Crystal record: BaMgNH (P63mc)

BaMgNH was built from BaCaPH (P63mc) by replacing P by N, then replacing Ca by Mg.

We optimised the atoms and lattice with plane-wave r2SCAN in VASP, keeping the symmetry. We then ran the hybrid HSE06 (VASP) on the result. For comparison we relaxed it with PBEsol (GPAW).

Computing times, on virtual CPUs of a shared Intel Xeon server
Method | k-points | One run
r2SCAN (VASP) | 7×7×3 | not given
PBEsol (GPAW) | 7×7×3 | 1.8 min on 2 CPUs
r2SCAN+D3(BJ) (GPAW) | 7×7×3 | 4.4 min on 2 CPUs
DD-r2SCANH (VASP) | 4×4×2 | not given
HSE06 (VASP) | 4×4×2 | not given
HSE06+BSE (VASP) | 8×8×3 | not given
One run is the wall time to compute the 8-atom cell from scratch, at fixed geometry with those k-points, plus any analysis of its bands, orbitals and charges, which differs between methods. One run of DD-r2SCANH (VASP) leaves out the run for its permittivity. The time of a method with +BSE in its name includes its semilocal bands and screening, but not the run whose gap it borrows.

The cell's proportions changed by 46% as it relaxed. Optical values are for the mean permittivity over polarisations, from direct transitions, broadened by 0.1 eV or more, and lack excitons, local fields and phonons. They have a k-mesh of their own (12×12×6), which can leave them a few per cent off. For HSE06 they come from the transitions of r2SCAN, all moved by the difference between the direct gaps, which can jump by a few tenths of an eV where that gap changes its k-point or its bands. The onset of absorption is not the band gap. In tests on known crystals, it was typically 23% too low in PBEsol and 8% too low in r2SCAN, but 9% too high with the hybrid HSE06. In tests on transparent crystals, the index at 589 nm was typically 11% too high in PBEsol and 6% too high in r2SCAN, and 3 or 4% off with the hybrid HSE06.

data_BaMgNH
_symmetry_space_group_name_H-M 'P63mc'
_symmetry_Int_Tables_number 186
_cell_length_a 3.664
_cell_length_b 3.664
_cell_length_c 12.102
_cell_angle_alpha 90
_cell_angle_beta 90
_cell_angle_gamma 120
loop_
_atom_site_label
_atom_site_fract_x
_atom_site_fract_y
_atom_site_fract_z
H1 0 0 0.4046
N1 0.6667 0.3333 0.1816
Mg1 0 0 0.2511
Ba1 0.3333 0.6667 0.0455

Band gap (eV): r2SCAN gives 2.20, HSE06 gives 2.83, PBEsol gives 1.89
Formation energy (eV/atom): r2SCAN gives −0.595, PBEsol gives −0.478
Volume per atom (Å³): r2SCAN gives 17.59, PBEsol gives 17.51
Onset of strong absorption (10 per μm), in eV: r2SCAN gives 2.46, HSE06 gives 3.06, PBEsol gives 2.10
Reflectance at 589 nm (%): r2SCAN gives 22.9, HSE06 gives 18.3, PBEsol gives 33.7
Refractive index at 589 nm: r2SCAN gives 2.84, HSE06 gives 2.50, PBEsol gives 3.70

In r2SCAN the gap is indirect; the valence edge is mainly N p; the conduction edge is mainly Ba d and N p. Excitons were added by the Bethe-Salpeter equation (HSE06+BSE, in VASP), on r2SCAN bands moved rigidly to the gap of HSE06. In tests, such excitons' binding energies lay 10 to 90% above those of published calculations. The ions are held still. In a polar crystal their screening weakens the real binding, at times severalfold if it is well under 1 eV. HSE06's gap is often 1 to 3 eV too narrow in a wide-gap crystal, and about 1 eV in a thin film, which puts the excitons too low by as much, and an index up to 15% too high. In HSE06+BSE, the lowest direct exciton's binding energy is 0.46 eV, the lowest bright exciton's energy is 2.60 eV and the onset of strong absorption is 2.51 eV. The binding energy counts from the smallest direct gap, and that exciton is dark or weak.

At 0 K, the machine-learned potential PET-MAD-S 1.6 finds no imaginary vibration in a supercell of 32 atoms.